Relaxed structures: C3H3BrN2O3

Biaxial strain was applied to C3H3BrN2O3 in the (001) plane. Positive strain is tensile. The atoms and the rest of the lattice relaxed, so that the only stress is the imposed one.

C3H3BrN2O3 (P21/m), relaxed in rVV10 (our DFT code):
{"group": "P2_1/m", "cell": {"a": 6.797, "b": 6.186, "c": 6.973, "beta": 106.75}, "sites": [["Br", "2e", 0.3457, 0.75, 0.483], ["C", "2e", 0.0496, 0.25, 0.2129], ["C", "2e", 0.266, 0.75, 0.038], ["C", "2e", 0.4039, 0.75, 0.2365], ["H", "2e", 0.2115, 0.25, 0.218], ["H", "4f", 0.0106, 0.1041, 0.2837], ["N", "2e", 0.3633, 0.75, 0.8995], ["N", "2e", 0.4044, 0.25, 0.7761], ["O", "2e", 0.063, 0.75, 0.0008], ["O", "2e", 0.2308, 0.25, 0.6602], ["O", "2e", 0.4274, 0.25, 0.0022]]}

C3H3BrN2O3 (P21/m), relaxed in r2SCAN+rVV10 (our DFT code):
{"group": "P2_1/m", "cell": {"a": 6.726, "b": 6.113, "c": 6.959, "beta": 106.69}, "sites": [["Br", "2e", 0.3447, 0.75, 0.4832], ["C", "2e", 0.0465, 0.25, 0.2125], ["C", "2e", 0.264, 0.75, 0.0412], ["C", "2e", 0.4007, 0.75, 0.2392], ["H", "2e", 0.2105, 0.25, 0.2226], ["H", "4f", 0.005, 0.1034, 0.2815], ["N", "2e", 0.3654, 0.75, 0.9063], ["N", "2e", 0.4073, 0.25, 0.7762], ["O", "2e", 0.061, 0.75, 0.0004], ["O", "2e", 0.2341, 0.25, 0.6598], ["O", "2e", 0.4263, 0.25, 0.99]]}

C3H3BrN2O3 (P21/m), -1% biaxial strain in the (001) plane, relaxed in HSE06+D3 (VASP):
{"group": "P2_1/m", "cell": {"a": 6.763, "b": 6.327, "c": 7.061, "beta": 106.52}, "sites": [["Br", "2e", 0.3471, 0.75, 0.4711], ["C", "2e", 0.0368, 0.25, 0.2129], ["C", "2e", 0.2729, 0.75, 0.0373], ["C", "2e", 0.4058, 0.75, 0.2336], ["H", "2e", 0.1992, 0.25, 0.221], ["H", "4f", 0.0023, 0.6084, 0.7176], ["N", "2e", 0.3778, 0.75, 0.9085], ["N", "2e", 0.404, 0.25, 0.7816], ["O", "2e", 0.0714, 0.75, 0.9946], ["O", "2e", 0.2323, 0.25, 0.6638], ["O", "2e", 0.4172, 0.25, 0.9843]]}

C3H3BrN2O3 (P21/m), -1% biaxial strain in the (001) plane, relaxed in rVV10 (our DFT code):
{"group": "P2_1/m", "cell": {"a": 6.73, "b": 6.124, "c": 6.991, "beta": 106.51}, "sites": [["Br", "2e", 0.3427, 0.75, 0.4819], ["C", "2e", 0.0508, 0.25, 0.2132], ["C", "2e", 0.265, 0.75, 0.0385], ["C", "2e", 0.4028, 0.75, 0.2366], ["H", "2e", 0.2147, 0.25, 0.22], ["H", "4f", 0.0102, 0.1027, 0.283], ["N", "2e", 0.3646, 0.75, 0.9011], ["N", "2e", 0.4033, 0.25, 0.7755], ["O", "2e", 0.06, 0.75, 0.0003], ["O", "2e", 0.2287, 0.25, 0.6594], ["O", "2e", 0.4247, 0.25, 0.0002]]}

C3H3BrN2O3 (P21/m), -1% biaxial strain in the (001) plane, relaxed in r2SCAN+D3(BJ) (our DFT code):
{"group": "P2_1/m", "cell": {"a": 6.726, "b": 6.146, "c": 7.002, "beta": 106.59}, "sites": [["Br", "2e", 0.3433, 0.75, 0.4799], ["C", "2e", 0.0451, 0.25, 0.2117], ["C", "2e", 0.265, 0.75, 0.0409], ["C", "2e", 0.4004, 0.75, 0.238], ["H", "2e", 0.2087, 0.25, 0.2216], ["H", "4f", 0.0036, 0.1044, 0.2803], ["N", "2e", 0.3675, 0.75, 0.9077], ["N", "2e", 0.4072, 0.25, 0.7763], ["O", "2e", 0.062, 0.75, 0.9996], ["O", "2e", 0.2347, 0.25, 0.66], ["O", "2e", 0.4247, 0.25, 0.9884]]}

C3H3BrN2O3 (P21/m), -1% biaxial strain in the (001) plane, relaxed in r2SCAN+rVV10 (our DFT code):
{"group": "P2_1/m", "cell": {"a": 6.665, "b": 6.047, "c": 6.976, "beta": 106.44}, "sites": [["Br", "2e", 0.3419, 0.75, 0.4824], ["C", "2e", 0.0478, 0.25, 0.212], ["C", "2e", 0.263, 0.75, 0.0419], ["C", "2e", 0.3995, 0.75, 0.2393], ["H", "2e", 0.2135, 0.25, 0.2234], ["H", "4f", 0.0049, 0.1018, 0.2803], ["N", "2e", 0.3663, 0.75, 0.9078], ["N", "2e", 0.4065, 0.25, 0.7757], ["O", "2e", 0.0582, 0.75, 0.0003], ["O", "2e", 0.2325, 0.25, 0.6595], ["O", "2e", 0.4241, 0.25, 0.9884]]}

C3H3BrN2O3 (P21/m), -0.5% biaxial strain in the (001) plane, relaxed in HSE06+D3 (VASP):
{"group": "P2_1/m", "cell": {"a": 6.797, "b": 6.359, "c": 7.05, "beta": 106.62}, "sites": [["Br", "2e", 0.3482, 0.75, 0.4704], ["C", "2e", 0.0371, 0.25, 0.2141], ["C", "2e", 0.2725, 0.75, 0.0357], ["C", "2e", 0.4056, 0.75, 0.2321], ["H", "2e", 0.1985, 0.25, 0.2212], ["H", "4f", 0.0012, 0.6091, 0.7159], ["N", "2e", 0.3761, 0.75, 0.9061], ["N", "2e", 0.4054, 0.25, 0.7837], ["O", "2e", 0.0719, 0.75, 0.9936], ["O", "2e", 0.2341, 0.25, 0.666], ["O", "2e", 0.4196, 0.25, 0.9869]]}

C3H3BrN2O3 (P21/m), -0.5% biaxial strain in the (001) plane, relaxed in rVV10 (our DFT code):
{"group": "P2_1/m", "cell": {"a": 6.764, "b": 6.155, "c": 6.991, "beta": 106.66}, "sites": [["Br", "2e", 0.344, 0.75, 0.4838], ["C", "2e", 0.05, 0.25, 0.2108], ["C", "2e", 0.266, 0.75, 0.0403], ["C", "2e", 0.4036, 0.75, 0.2386], ["H", "2e", 0.2129, 0.25, 0.2166], ["H", "4f", 0.0103, 0.1034, 0.281], ["N", "2e", 0.3646, 0.75, 0.9028], ["N", "2e", 0.4035, 0.25, 0.7735], ["O", "2e", 0.062, 0.75, 0.0026], ["O", "2e", 0.2294, 0.25, 0.6574], ["O", "2e", 0.4254, 0.25, 0.9983]]}

C3H3BrN2O3 (P21/m), -0.5% biaxial strain in the (001) plane, relaxed in r2SCAN+D3(BJ) (our DFT code):
{"group": "P2_1/m", "cell": {"a": 6.76, "b": 6.177, "c": 6.993, "beta": 106.69}, "sites": [["Br", "2e", 0.3447, 0.75, 0.4796], ["C", "2e", 0.044, 0.25, 0.2129], ["C", "2e", 0.2657, 0.75, 0.0397], ["C", "2e", 0.401, 0.75, 0.2371], ["H", "2e", 0.2067, 0.25, 0.2223], ["H", "4f", 0.0031, 0.1051, 0.2818], ["N", "2e", 0.3671, 0.75, 0.906], ["N", "2e", 0.4077, 0.25, 0.7774], ["O", "2e", 0.0636, 0.75, 0.9987], ["O", "2e", 0.2358, 0.25, 0.6611], ["O", "2e", 0.4257, 0.25, 0.9901]]}

C3H3BrN2O3 (P21/m), -0.5% biaxial strain in the (001) plane, relaxed in r2SCAN+rVV10 (our DFT code):
{"group": "P2_1/m", "cell": {"a": 6.699, "b": 6.078, "c": 6.968, "beta": 106.54}, "sites": [["Br", "2e", 0.3441, 0.75, 0.4822], ["C", "2e", 0.0452, 0.25, 0.213], ["C", "2e", 0.2651, 0.75, 0.0411], ["C", "2e", 0.4013, 0.75, 0.2388], ["H", "2e", 0.2099, 0.25, 0.2239], ["H", "4f", 0.0029, 0.1026, 0.2815], ["N", "2e", 0.3677, 0.75, 0.9068], ["N", "2e", 0.4057, 0.25, 0.7761], ["O", "2e", 0.0613, 0.75, 0.9997], ["O", "2e", 0.2324, 0.25, 0.6596], ["O", "2e", 0.4235, 0.25, 0.9892]]}

C3H3BrN2O3 (P21/m), +0.5% biaxial strain in the (001) plane, relaxed in HSE06+D3 (VASP):
{"group": "P2_1/m", "cell": {"a": 6.866, "b": 6.423, "c": 7.032, "beta": 106.88}, "sites": [["Br", "2e", 0.3512, 0.75, 0.4731], ["C", "2e", 0.0356, 0.25, 0.2128], ["C", "2e", 0.2734, 0.75, 0.0367], ["C", "2e", 0.4067, 0.75, 0.2337], ["H", "2e", 0.1951, 0.25, 0.2187], ["H", "4f", 0.0013, 0.6105, 0.7164], ["N", "2e", 0.3749, 0.75, 0.9062], ["N", "2e", 0.4065, 0.25, 0.7827], ["O", "2e", 0.0747, 0.75, 0.9953], ["O", "2e", 0.2361, 0.25, 0.665], ["O", "2e", 0.4221, 0.25, 0.9869]]}

C3H3BrN2O3 (P21/m), +0.5% biaxial strain in the (001) plane, relaxed in rVV10 (our DFT code):
{"group": "P2_1/m", "cell": {"a": 6.832, "b": 6.217, "c": 6.965, "beta": 106.87}, "sites": [["Br", "2e", 0.3466, 0.75, 0.483], ["C", "2e", 0.0498, 0.25, 0.2131], ["C", "2e", 0.2657, 0.75, 0.0373], ["C", "2e", 0.4038, 0.75, 0.236], ["H", "2e", 0.2106, 0.25, 0.2173], ["H", "4f", 0.0117, 0.1049, 0.2843], ["N", "2e", 0.3619, 0.75, 0.8983], ["N", "2e", 0.4057, 0.25, 0.7769], ["O", "2e", 0.0638, 0.75, 0.0008], ["O", "2e", 0.2326, 0.25, 0.661], ["O", "2e", 0.4296, 0.25, 0.0037]]}

C3H3BrN2O3 (P21/m), +0.5% biaxial strain in the (001) plane, relaxed in r2SCAN+D3(BJ) (our DFT code):
{"group": "P2_1/m", "cell": {"a": 6.828, "b": 6.24, "c": 6.978, "beta": 106.99}, "sites": [["Br", "2e", 0.3476, 0.75, 0.4818], ["C", "2e", 0.0435, 0.25, 0.2115], ["C", "2e", 0.266, 0.75, 0.0405], ["C", "2e", 0.4017, 0.75, 0.2383], ["H", "2e", 0.2043, 0.25, 0.2195], ["H", "4f", 0.0042, 0.1066, 0.2813], ["N", "2e", 0.3651, 0.75, 0.9058], ["N", "2e", 0.4092, 0.25, 0.7768], ["O", "2e", 0.0658, 0.75, 0.0004], ["O", "2e", 0.2382, 0.25, 0.6606], ["O", "2e", 0.4291, 0.25, 0.9906]]}

C3H3BrN2O3 (P21/m), +0.5% biaxial strain in the (001) plane, relaxed in r2SCAN+rVV10 (our DFT code):
{"group": "P2_1/m", "cell": {"a": 6.766, "b": 6.139, "c": 6.952, "beta": 106.84}, "sites": [["Br", "2e", 0.3462, 0.75, 0.4835], ["C", "2e", 0.0458, 0.25, 0.2127], ["C", "2e", 0.2644, 0.75, 0.0408], ["C", "2e", 0.401, 0.75, 0.2389], ["H", "2e", 0.2086, 0.25, 0.2221], ["H", "4f", 0.005, 0.1041, 0.2821], ["N", "2e", 0.3644, 0.75, 0.9053], ["N", "2e", 0.4082, 0.25, 0.7767], ["O", "2e", 0.0625, 0.75, 0.0004], ["O", "2e", 0.2357, 0.25, 0.6604], ["O", "2e", 0.4281, 0.25, 0.9912]]}

C3H3BrN2O3 (P21/m), +1% biaxial strain in the (001) plane, relaxed in HSE06+D3 (VASP):
{"group": "P2_1/m", "cell": {"a": 6.9, "b": 6.455, "c": 7.02, "beta": 106.96}, "sites": [["Br", "2e", 0.3517, 0.75, 0.4729], ["C", "2e", 0.0361, 0.25, 0.2138], ["C", "2e", 0.2725, 0.75, 0.0354], ["C", "2e", 0.4059, 0.75, 0.2326], ["H", "2e", 0.1947, 0.25, 0.2191], ["H", "4f", 0.0002, 0.6112, 0.715], ["N", "2e", 0.3727, 0.75, 0.9042], ["N", "2e", 0.4085, 0.25, 0.7843], ["O", "2e", 0.0747, 0.75, 0.9946], ["O", "2e", 0.2385, 0.25, 0.6667], ["O", "2e", 0.4249, 0.25, 0.9892]]}

C3H3BrN2O3 (P21/m), +1% biaxial strain in the (001) plane, relaxed in rVV10 (our DFT code):
{"group": "P2_1/m", "cell": {"a": 6.866, "b": 6.248, "c": 6.958, "beta": 107.01}, "sites": [["Br", "2e", 0.3481, 0.75, 0.4833], ["C", "2e", 0.0491, 0.25, 0.2131], ["C", "2e", 0.2664, 0.75, 0.037], ["C", "2e", 0.4045, 0.75, 0.2359], ["H", "2e", 0.2089, 0.25, 0.2165], ["H", "4f", 0.0117, 0.1056, 0.2847], ["N", "2e", 0.3614, 0.75, 0.8974], ["N", "2e", 0.406, 0.25, 0.7773], ["O", "2e", 0.0654, 0.75, 0.0009], ["O", "2e", 0.2334, 0.25, 0.6614], ["O", "2e", 0.4308, 0.25, 0.0046]]}

C3H3BrN2O3 (P21/m), +1% biaxial strain in the (001) plane, relaxed in r2SCAN+D3(BJ) (our DFT code):
{"group": "P2_1/m", "cell": {"a": 6.862, "b": 6.271, "c": 6.971, "beta": 107.13}, "sites": [["Br", "2e", 0.3484, 0.75, 0.4811], ["C", "2e", 0.0435, 0.25, 0.213], ["C", "2e", 0.2656, 0.75, 0.0389], ["C", "2e", 0.4015, 0.75, 0.2369], ["H", "2e", 0.2034, 0.25, 0.2205], ["H", "4f", 0.0049, 0.1073, 0.2831], ["N", "2e", 0.3636, 0.75, 0.9037], ["N", "2e", 0.4105, 0.25, 0.7785], ["O", "2e", 0.0664, 0.75, 0.9991], ["O", "2e", 0.2399, 0.25, 0.6622], ["O", "2e", 0.4312, 0.25, 0.9929]]}

C3H3BrN2O3 (P21/m), +1% biaxial strain in the (001) plane, relaxed in r2SCAN+rVV10 (our DFT code):
{"group": "P2_1/m", "cell": {"a": 6.8, "b": 6.169, "c": 6.945, "beta": 106.95}, "sites": [["Br", "2e", 0.348, 0.75, 0.483], ["C", "2e", 0.0439, 0.25, 0.2137], ["C", "2e", 0.2658, 0.75, 0.0397], ["C", "2e", 0.4023, 0.75, 0.2382], ["H", "2e", 0.2058, 0.25, 0.2226], ["H", "4f", 0.0038, 0.1048, 0.2834], ["N", "2e", 0.365, 0.75, 0.904], ["N", "2e", 0.4079, 0.25, 0.7775], ["O", "2e", 0.0649, 0.75, 0.9996], ["O", "2e", 0.236, 0.25, 0.661], ["O", "2e", 0.4282, 0.25, 0.9924]]}

C3H3BrN2O3 (P21/m), +1% biaxial strain in the (001) plane, other dimensions held, relaxed in HSE06+D3 (VASP):
{"group": "P2_1/m", "cell": {"a": 6.9, "b": 6.455, "c": 7.044, "beta": 106.89}, "sites": [["Br", "2e", 0.3508, 0.75, 0.4721], ["C", "2e", 0.0356, 0.25, 0.2124], ["C", "2e", 0.2725, 0.75, 0.0362], ["C", "2e", 0.4055, 0.75, 0.2328], ["H", "2e", 0.1943, 0.25, 0.2178], ["H", "4f", 0.0008, 0.6112, 0.7167], ["N", "2e", 0.3731, 0.75, 0.9057], ["N", "2e", 0.4087, 0.25, 0.7838], ["O", "2e", 0.0748, 0.75, 0.9953], ["O", "2e", 0.2391, 0.25, 0.6665], ["O", "2e", 0.4247, 0.25, 0.9879]]}

C3H3BrN2O3 (P21/m), +1% biaxial strain in the (001) plane, other dimensions held, relaxed in rVV10 (our DFT code):
{"group": "P2_1/m", "cell": {"a": 6.866, "b": 6.248, "c": 6.979, "beta": 106.91}, "sites": [["Br", "2e", 0.3474, 0.75, 0.4823], ["C", "2e", 0.048, 0.25, 0.2121], ["C", "2e", 0.2669, 0.75, 0.0373], ["C", "2e", 0.4044, 0.75, 0.2357], ["H", "2e", 0.2079, 0.25, 0.2156], ["H", "4f", 0.0106, 0.1056, 0.2835], ["N", "2e", 0.3624, 0.75, 0.8985], ["N", "2e", 0.406, 0.25, 0.7771], ["O", "2e", 0.0659, 0.75, 0.0012], ["O", "2e", 0.2337, 0.25, 0.6613], ["O", "2e", 0.43, 0.25, 0.0036]]}

C3H3BrN2O3 (P21/m), +1% biaxial strain in the (001) plane, other dimensions held, relaxed in r2SCAN+D3(BJ) (our DFT code):
{"group": "P2_1/m", "cell": {"a": 6.862, "b": 6.271, "c": 6.992, "beta": 107.03}, "sites": [["Br", "2e", 0.3475, 0.75, 0.4803], ["C", "2e", 0.0431, 0.25, 0.2114], ["C", "2e", 0.2657, 0.75, 0.0397], ["C", "2e", 0.401, 0.75, 0.2371], ["H", "2e", 0.203, 0.25, 0.2188], ["H", "4f", 0.0043, 0.1073, 0.2813], ["N", "2e", 0.364, 0.75, 0.9051], ["N", "2e", 0.4109, 0.25, 0.7781], ["O", "2e", 0.0665, 0.75, 0], ["O", "2e", 0.2406, 0.25, 0.6621], ["O", "2e", 0.431, 0.25, 0.9917]]}

C3H3BrN2O3 (P21/m), +1% biaxial strain in the (001) plane, other dimensions held, relaxed in r2SCAN+rVV10 (our DFT code):
{"group": "P2_1/m", "cell": {"a": 6.8, "b": 6.169, "c": 6.964, "beta": 106.85}, "sites": [["Br", "2e", 0.3466, 0.75, 0.483], ["C", "2e", 0.0448, 0.25, 0.2116], ["C", "2e", 0.2647, 0.75, 0.0409], ["C", "2e", 0.4009, 0.75, 0.2387], ["H", "2e", 0.2067, 0.25, 0.2203], ["H", "4f", 0.0047, 0.1048, 0.2813], ["N", "2e", 0.364, 0.75, 0.9055], ["N", "2e", 0.4094, 0.25, 0.777], ["O", "2e", 0.0637, 0.75, 0.0009], ["O", "2e", 0.2377, 0.25, 0.661], ["O", "2e", 0.4294, 0.25, 0.9913]]}
